Relaxed structures: Pt3Se4Te2

In Pt3Se4Te2, one Te atom in 8 (site 2 of 2) was replaced by As or Br. All runs used one cell of 36 atoms, in which the atoms and the lattice relaxed.

As substituting for Te (site 2 of 2) in Pt3Se4Te2 (R3), 1 in 8, relaxed in r2SCAN+D3(BJ) (VASP):
{"group": "R3", "cell": {"a": 13.283, "c": 15.325}, "sites": [["As", "3a", 0, 0, 0.2537], ["Pt", "9b", 0, 0.6636, 0.6686], ["Pt", "9b", 0.0035, 0.1697, 0.0019], ["Pt", "9b", 0.1651, 0.0012, 0.6678], ["Pt", "9b", 0.1658, 0.0025, 0.3339], ["Se", "3a", 0, 0, 0.5856], ["Se", "9b", 0.001, 0.8307, 0.7509], ["Se", "9b", 0.0017, 0.3304, 0.7519], ["Se", "9b", 0.0025, 0.8382, 0.4166], ["Se", "9b", 0.1657, 0.1625, 0.0857], ["Se", "9b", 0.1673, 0.8323, 0.9197], ["Te", "3a", 0, 0, 0.9097], ["Te", "9b", 0.0027, 0.5017, 0.9093], ["Te", "9b", 0.1663, 0.3338, 0.5774]]}

As substituting for Te (site 2 of 2) in Pt3Se4Te2 (R3), 1 in 8, relaxed in rev-vdW-DF2 (Quantum ESPRESSO):
{"group": "R3", "cell": {"a": 13.417, "c": 15.119}, "sites": [["As", "3a", 0, 0, 0.2517], ["Pt", "9b", 0.0001, 0.663, 0.6692], ["Pt", "9b", 0.0041, 0.1702, 0.0024], ["Pt", "9b", 0.1647, 0.0014, 0.6685], ["Pt", "9b", 0.1661, 0.003, 0.3341], ["Se", "3a", 0, 0, 0.5846], ["Se", "9b", 0.0012, 0.8305, 0.7525], ["Se", "9b", 0.0015, 0.3304, 0.7532], ["Se", "9b", 0.0025, 0.8383, 0.418], ["Se", "9b", 0.1655, 0.1622, 0.0873], ["Se", "9b", 0.1673, 0.8323, 0.9183], ["Te", "3a", 0, 0, 0.907], ["Te", "9b", 0.0026, 0.5018, 0.9069], ["Te", "9b", 0.1662, 0.3339, 0.575]]}

Br substituting for Te (site 2 of 2) in Pt3Se4Te2 (R3), 1 in 8, relaxed in r2SCAN+D3(BJ) (VASP):
{"group": "R3", "cell": {"a": 13.276, "c": 15.658}, "sites": [["Br", "3a", 0, 0, 0.2503], ["Pt", "9b", 0.0003, 0.6638, 0.6678], ["Pt", "9b", 0.0024, 0.1692, 0.0014], ["Pt", "9b", 0.1641, 0.4955, 0.005], ["Pt", "9b", 0.1644, 0.0005, 0.6671], ["Se", "3a", 0, 0, 0.5865], ["Se", "9b", 0.0021, 0.8311, 0.7489], ["Se", "9b", 0.0023, 0.8345, 0.4198], ["Se", "9b", 0.0036, 0.3357, 0.4147], ["Se", "9b", 0.166, 0.3352, 0.9212], ["Se", "9b", 0.1681, 0.1638, 0.083], ["Te", "3a", 0, 0, 0.9114], ["Te", "9b", 0.0023, 0.5015, 0.911], ["Te", "9b", 0.1665, 0.8326, 0.5775]]}

Br substituting for Te (site 2 of 2) in Pt3Se4Te2 (R3), 1 in 8, relaxed in rev-vdW-DF2 (Quantum ESPRESSO):
{"group": "R3", "cell": {"a": 13.428, "c": 15.294}, "sites": [["Br", "3a", 0, 0, 0.2484], ["Pt", "9b", 0.0004, 0.6633, 0.6685], ["Pt", "9b", 0.0031, 0.1696, 0.0021], ["Pt", "9b", 0.1641, 0.0009, 0.6679], ["Pt", "9b", 0.1645, 0.4956, 0.0048], ["Se", "3a", 0, 0, 0.5852], ["Se", "9b", 0.0019, 0.831, 0.7511], ["Se", "9b", 0.0022, 0.8349, 0.4214], ["Se", "9b", 0.0033, 0.3357, 0.4169], ["Se", "9b", 0.1658, 0.3346, 0.919], ["Se", "9b", 0.1681, 0.1639, 0.0851], ["Te", "3a", 0, 0, 0.9082], ["Te", "9b", 0.0017, 0.5017, 0.9079], ["Te", "9b", 0.1665, 0.8329, 0.5746]]}
